Relaxed structures: Sr4In2Ga

The outermost plane of Sr on both faces of a (10-11) film of Sr4In2Ga was replaced by Ca, Ba or La. The film has 21 atoms in its cell. They relaxed, at the in-plane lattice that an earlier step gave it.

A (10-11) film of Sr4In2Ga, about 14 Å thick (on the ordered crystal's own axes), relaxed in PBEsol:
21
Lattice="9.7227 0 0 -1.6021 5.3466 0 0 0 26.0809" pbc="T T F"
Sr 1.197 0.359 6.648
In 6.304 4.802 7.243
Sr 3.052 3.828 7.686
Ga -0.133 2.873 8.436
Sr 6.423 1.924 8.831
In 3.07 0.92 9.399
Sr 8.018 5.316 10.161
Sr 1.575 3.385 11.298
In 8.116 2.432 11.838
Sr 4.786 1.434 12.365
Ga 1.602 0.48 13.04
Sr 6.538 4.873 13.716
In 3.209 3.875 14.243
Sr 0.027 2.921 14.783
Sr 3.307 0.991 15.92
In 0.134 0.04 16.682
Sr 4.902 4.382 17.25
Ga 1.735 3.433 17.645
Sr 8.273 2.479 18.395
In 5.021 1.504 18.838
Sr 2.007 0.601 19.433

A (10-11) film of Sr4In2Ga, about 14 Å thick (on the ordered crystal's own axes), relaxed in r2SCAN:
21
Lattice="9.7227 0 0 -1.6021 5.3466 0 0 0 26.0809" pbc="T T F"
Sr 1.188 0.356 6.468
In 6.297 4.8 7.086
Sr 3.063 3.831 7.517
Ga -0.069 2.893 8.292
Sr 6.465 1.937 8.734
In 3.095 0.927 9.274
Sr 8.025 5.318 10.098
Sr 1.564 3.382 11.245
In 8.088 2.423 11.852
Sr 4.777 1.431 12.328
Ga 1.602 0.48 13.04
Sr 6.548 4.875 13.753
In 3.237 3.883 14.229
Sr 0.038 2.925 14.836
Sr 3.299 0.989 15.982
In 0.109 0.033 16.807
Sr 4.86 4.37 17.347
Ga 1.671 3.414 17.789
Sr 8.262 2.476 18.564
In 5.028 1.507 18.995
Sr 2.016 0.604 19.613

A (10-11) film of Sr4In2Ga, about 14 Å thick (on the ordered crystal's own axes), with Ca for the outermost Sr, relaxed in PBEsol:
21
Lattice="9.7227 0 0 -1.6021 5.3466 0 0 0 25.7848" pbc="T T F"
Ca 1.174 0.352 6.733
In 6.353 4.817 7.096
Sr 3.036 3.823 7.48
Ga -0.156 2.866 8.28
Sr 6.417 1.923 8.671
In 3.084 0.924 9.236
Sr 8.011 5.314 10.045
Sr 1.576 3.385 11.138
In 8.113 2.431 11.697
Sr 4.788 1.435 12.2
Ga 1.602 0.48 12.892
Sr 6.537 4.872 13.584
In 3.211 3.876 14.088
Sr 0.026 2.921 14.647
Sr 3.314 0.993 15.74
In 0.12 0.036 16.549
Sr 4.908 4.384 17.114
Ga 1.759 3.44 17.505
Sr 8.288 2.484 18.305
In 4.972 1.49 18.689
Ca 2.03 0.608 19.052

A (10-11) film of Sr4In2Ga, about 14 Å thick (on the ordered crystal's own axes), with Ca for the outermost Sr, relaxed in r2SCAN:
21
Lattice="9.7227 0 0 -1.6021 5.3466 0 0 0 25.7848" pbc="T T F"
Ca 1.158 0.347 6.583
In 6.339 4.813 6.933
Sr 3.048 3.827 7.302
Ga -0.092 2.886 8.149
Sr 6.461 1.936 8.571
In 3.108 0.931 9.109
Sr 8.013 5.314 9.988
Sr 1.567 3.383 11.087
In 8.087 2.423 11.711
Sr 4.78 1.432 12.161
Ga 1.602 0.48 12.892
Sr 6.545 4.875 13.624
In 3.238 3.884 14.074
Sr 0.036 2.924 14.698
Sr 3.312 0.992 15.797
In 0.097 0.029 16.676
Sr 4.864 4.371 17.213
Ga 1.694 3.421 17.636
Sr 8.277 2.48 18.483
In 4.986 1.494 18.852
Ca 2.046 0.613 19.202

A (10-11) film of Sr4In2Ga, about 14 Å thick (on the ordered crystal's own axes), with Ba for the outermost Sr, relaxed in PBEsol:
21
Lattice="9.7227 0 0 -1.6021 5.3466 0 0 0 25.7848" pbc="T T F"
Ba 1.241 0.372 6.35
In 6.314 4.805 7.118
Sr 3.064 3.831 7.596
Ga -0.176 2.861 8.26
Sr 6.417 1.923 8.702
In 3.085 0.924 9.273
Sr 8.043 5.323 9.994
Sr 1.575 3.385 11.145
In 8.123 2.434 11.671
Sr 4.79 1.435 12.236
Ga 1.602 0.48 12.892
Sr 6.534 4.871 13.549
In 3.201 3.873 14.114
Sr 0.027 2.921 14.639
Sr 3.282 0.983 15.791
In 0.119 0.036 16.511
Sr 4.908 4.384 17.083
Ga 1.778 3.446 17.525
Sr 8.261 2.475 18.189
In 5.011 1.502 18.667
Ba 1.963 0.588 19.435

A (10-11) film of Sr4In2Ga, about 14 Å thick (on the ordered crystal's own axes), with Ba for the outermost Sr, relaxed in r2SCAN:
21
Lattice="9.7227 0 0 -1.6021 5.3466 0 0 0 25.7848" pbc="T T F"
Ba 1.253 0.376 6.125
In 6.323 4.808 6.968
Sr 3.079 3.836 7.445
Ga -0.115 2.879 8.083
Sr 6.458 1.935 8.61
In 3.116 0.934 9.156
Sr 8.055 5.327 9.923
Sr 1.565 3.382 11.09
In 8.096 2.426 11.684
Sr 4.778 1.432 12.202
Ga 1.602 0.48 12.892
Sr 6.547 4.875 13.583
In 3.228 3.881 14.101
Sr 0.037 2.925 14.695
Sr 3.27 0.98 15.862
In 0.089 0.027 16.629
Sr 4.866 4.372 17.175
Ga 1.717 3.428 17.702
Sr 8.246 2.471 18.34
In 5.002 1.499 18.816
Ba 1.951 0.585 19.66

A (10-11) film of Sr4In2Ga, about 14 Å thick (on the ordered crystal's own axes), with La for the outermost Sr, relaxed in PBEsol:
21
Lattice="9.7227 0 0 -1.6021 5.3466 0 0 0 25.7848" pbc="T T F"
La 1.268 0.38 6.732
In 6.474 4.853 7.083
Sr 3.117 3.847 7.473
Ga -0.145 2.87 8.027
Sr 6.509 1.95 8.693
In 3.16 0.947 9.22
Sr 8.078 5.334 10.059
Sr 1.558 3.38 11.061
In 8.125 2.434 11.767
Sr 4.811 1.442 12.195
Ga 1.602 0.48 12.892
Sr 6.514 4.865 13.59
In 3.2 3.872 14.018
Sr 0.044 2.926 14.724
Sr 3.247 0.973 15.726
In 0.044 0.013 16.565
Sr 4.816 4.356 17.092
Ga 1.747 3.437 17.758
Sr 8.208 2.459 18.311
In 4.85 1.453 18.702
La 1.936 0.58 19.053

A (10-11) film of Sr4In2Ga, about 14 Å thick (on the ordered crystal's own axes), with La for the outermost Sr, relaxed in r2SCAN:
21
Lattice="9.7227 0 0 -1.6021 5.3466 0 0 0 25.7848" pbc="T T F"
La 1.297 0.389 6.544
In 6.502 4.862 6.941
Sr 3.152 3.858 7.332
Ga -0.114 2.879 7.828
Sr 6.556 1.964 8.609
In 3.207 0.961 9.094
Sr 8.109 5.343 9.984
Sr 1.567 3.383 10.991
In 8.113 2.431 11.776
Sr 4.805 1.44 12.16
Ga 1.602 0.48 12.892
Sr 6.519 4.867 13.625
In 3.212 3.876 14.009
Sr 0.036 2.924 14.793
Sr 3.216 0.964 15.801
In 8.118 5.346 16.69
Sr 4.769 4.342 17.176
Ga 1.716 3.427 17.957
Sr 8.173 2.449 18.453
In 4.822 1.445 18.844
La 1.907 0.571 19.241
